Crystal record: Mn3O4 (Fd-3m)

This crystal was modelled from Fe3O4 (Fd-3m) by replacing Fe by Mn.

Method
The DFT code relaxed the cell in PBEsol, with the DFT code's soft PAW datasets, plane waves to 420 eV, Gaussian smearing of 0.1 eV. A copy was also relaxed with the machine-learned potential CHGNet 0.3.0.

Computing times, on virtual CPUs of a shared Intel Xeon (Granite Rapids) server
Method | k-points | One run
PBEsol | 6×6×6 | 79 s on 1 CPU
r2SCAN | 6×6×6 | 2.7 min on 1 CPU
CHGNet 0.3.0 | n/a | under 1 s on 1 CPU
One run is the wall time to compute the 14-atom cell from scratch, at fixed geometry with those k-points, plus any analysis of its bands, orbitals and charges, which differs between methods.

A machine-learned potential finds that this structure, once disturbed, distorts and gains at least 46 meV per atom. PBEsol often misses the gap of magnetic compounds like this one. The formation energy's elemental references include antiferromagnetic fcc Mn. The density of states is a broadened average over interpolated bands, and can be 20% or more from the value at the Fermi level itself. Bulk Mn3O4 was computed with parallel spins. At its relaxed geometry under PBEsol, the lower of two antiparallel starts ends within 15 meV per magnetic atom, so the true order is left open.

Structure
The crystal is cubic (Fd-3m). Its primitive cell in extended XYZ format, in Å:
14
Lattice="0 4.1015 4.1015 4.1015 0 4.1015 4.1015 4.1015 0" pbc="T T T"
O 5.227 2.976 5.227
O 5.026 5.026 7.278
O 7.278 7.278 7.278
O 5.227 5.227 2.976
O 7.278 5.026 5.026
O 2.976 2.976 2.976
O 5.026 7.278 5.026
O 2.976 5.227 5.227
Mn 4.101 4.101 4.101
Mn 3.076 3.076 1.025
Mn 1.025 1.025 1.025
Mn 6.152 6.152 6.152
Mn 1.025 3.076 3.076
Mn 3.076 1.025 3.076

Properties
Method | Formation energy (eV/atom) | Spin moment per atom (μB) | Volume per atom (Å³) | Density of states within 0.4 eV of E_F (states/eV per atom)
PBEsol | −1.560 | 1.29 | 9.86 | 0.53
CHGNet 0.3.0 | n/a | n/a | 11.79 | n/a

It has no band gap in PBEsol, and the states at the Fermi level are mainly Mn d. r2SCAN in a DFT program disagrees on the spin moment per atom, giving 1.86 μB.

Experiment
A sample of this composition has been made, with a cell that fits I41/amd (Tackett et al., 2007).

Stability
At 0 K, CHGNet 0.3.0 finds it unstable, with imaginary vibration at the zone centre (down to 451i cm⁻¹).